Relaxed structures: Zr5Ti3N8

The amount of Nb in Zr5Ti3N8 was varied, by putting it in place of one Zr atom (site 3 of 3) in cells of 64, 32 and 16 atoms. In each cell the atoms and the lattice relaxed.

Zr5Ti3N8 (P4/mmm), relaxed in PBEsol:
{"group": "P4/mmm", "cell": {"a": 3.149, "c": 17.691}, "sites": [["N", "1c", 0.5, 0.5, 0], ["N", "1d", 0.5, 0.5, 0.5], ["N", "2g", 0, 0, 0.1161], ["N", "2g", 0, 0, 0.3702], ["N", "2h", 0.5, 0.5, 0.2389], ["Ti", "1a", 0, 0, 0], ["Ti", "2h", 0.5, 0.5, 0.1146], ["Zr", "1b", 0, 0, 0.5], ["Zr", "2g", 0, 0, 0.2393], ["Zr", "2h", 0.5, 0.5, 0.37]]}

Nb substituting for Zr (site 3 of 3) in Zr5Ti3N8 (P4/mmm), 5% Nb, relaxed in r2SCAN:
{"group": "I4/mmm", "cell": {"a": 6.334, "c": 35.616}, "sites": [["N", "4e", 0, 0, 0.0653], ["N", "4e", 0, 0, 0.192], ["N", "4e", 0, 0, 0.308], ["N", "4e", 0, 0, 0.4351], ["N", "8f", 0.25, 0.25, 0.25], ["N", "8g", 0, 0.5, 0.0648], ["N", "8g", 0, 0.5, 0.1921], ["N", "8h", 0.2492, 0.2492, 0.5], ["N", "16m", 0.2498, 0.2498, 0.13], ["Nb", "2a", 0, 0, 0], ["Ti", "4d", 0, 0.5, 0.25], ["Ti", "4e", 0, 0, 0.2499], ["Ti", "16m", 0.2474, 0.2474, 0.3072], ["Zr", "2b", 0, 0, 0.5], ["Zr", "4c", 0, 0.5, 0], ["Zr", "4e", 0, 0, 0.1311], ["Zr", "4e", 0, 0, 0.3695], ["Zr", "8g", 0, 0.5, 0.1306], ["Zr", "16m", 0.2486, 0.2486, 0.0643]]}

Nb substituting for Zr (site 3 of 3) in Zr5Ti3N8 (P4/mmm), 5% Nb, relaxed in PBEsol:
{"group": "I4/mmm", "cell": {"a": 6.288, "c": 35.352}, "sites": [["N", "4e", 0, 0, 0.0647], ["N", "4e", 0, 0, 0.1919], ["N", "4e", 0, 0, 0.308], ["N", "4e", 0, 0, 0.4351], ["N", "8f", 0.25, 0.25, 0.25], ["N", "8g", 0, 0.5, 0.0647], ["N", "8g", 0, 0.5, 0.192], ["N", "8h", 0.2493, 0.2493, 0], ["N", "16m", 0.2499, 0.2499, 0.1301], ["Nb", "2a", 0, 0, 0], ["Ti", "4d", 0, 0.5, 0.25], ["Ti", "4e", 0, 0, 0.2499], ["Ti", "16m", 0.249, 0.249, 0.3076], ["Zr", "2b", 0, 0, 0.5], ["Zr", "4c", 0, 0.5, 0], ["Zr", "4e", 0, 0, 0.1305], ["Zr", "4e", 0, 0, 0.3697], ["Zr", "8g", 0, 0.5, 0.1302], ["Zr", "16m", 0.2491, 0.2491, 0.0645]]}

Nb substituting for Zr (site 3 of 3) in Zr5Ti3N8 (P4/mmm), 10% Nb, relaxed in r2SCAN:
{"group": "I4/mmm", "cell": {"a": 4.47, "c": 35.6}, "sites": [["N", "4c", 0, 0.5, 0], ["N", "4d", 0, 0.5, 0.25], ["N", "4e", 0, 0, 0.0651], ["N", "4e", 0, 0, 0.192], ["N", "4e", 0, 0, 0.308], ["N", "4e", 0, 0, 0.4355], ["N", "8g", 0, 0.5, 0.1297], ["Nb", "2a", 0, 0, 0], ["Ti", "4e", 0, 0, 0.2496], ["Ti", "8g", 0, 0.5, 0.1925], ["Zr", "2b", 0, 0, 0.5], ["Zr", "4e", 0, 0, 0.1311], ["Zr", "4e", 0, 0, 0.3699], ["Zr", "8g", 0, 0.5, 0.0639]]}

Nb substituting for Zr (site 3 of 3) in Zr5Ti3N8 (P4/mmm), 10% Nb, relaxed in PBEsol:
{"group": "I4/mmm", "cell": {"a": 4.439, "c": 35.322}, "sites": [["N", "4c", 0, 0.5, 0], ["N", "4d", 0, 0.5, 0.25], ["N", "4e", 0, 0, 0.0646], ["N", "4e", 0, 0, 0.1919], ["N", "4e", 0, 0, 0.3081], ["N", "4e", 0, 0, 0.4356], ["N", "8g", 0, 0.5, 0.1297], ["Nb", "2a", 0, 0, 0], ["Ti", "4e", 0, 0, 0.2497], ["Ti", "8g", 0, 0.5, 0.1922], ["Zr", "2b", 0, 0, 0.5], ["Zr", "4e", 0, 0, 0.1306], ["Zr", "4e", 0, 0, 0.3702], ["Zr", "8g", 0, 0.5, 0.0642]]}

Nb substituting for Zr (site 3 of 3) in Zr5Ti3N8 (P4/mmm), 20% Nb, relaxed in r2SCAN:
16
Lattice="3.153 0 0 0 3.153 0 0 0 17.7679" pbc="T T T"
Ti 0 0 0
N 1.577 1.577 0
N 0 0 2.063
Ti 1.577 1.577 2.052
Zr 0 0 4.245
N 1.577 1.577 4.308
N 0 0 6.579
Zr 1.577 1.577 6.684
Nb 0 0 8.884
N 1.577 1.577 8.884
Zr 1.577 1.577 11.084
N 0 0 11.189
Zr 0 0 13.523
N 1.577 1.577 13.46
N 0 0 15.705
Ti 1.577 1.577 15.716

Nb substituting for Zr (site 3 of 3) in Zr5Ti3N8 (P4/mmm), 20% Nb, relaxed in PBEsol:
16
Lattice="3.1317 0 0 0 3.1317 0 0 0 17.612" pbc="T T T"
Ti 0 0 0
N 1.566 1.566 0
N 0 0 2.047
Ti 1.566 1.566 2.05
Zr 0 0 4.224
N 1.566 1.566 4.268
N 0 0 6.538
Zr 1.566 1.566 6.606
Nb 0 0 8.806
N 1.566 1.566 8.806
Zr 1.566 1.566 11.006
N 0 0 11.074
N 1.566 1.566 13.344
Zr 0 0 13.388
N 0 0 15.565
Ti 1.566 1.566 15.562
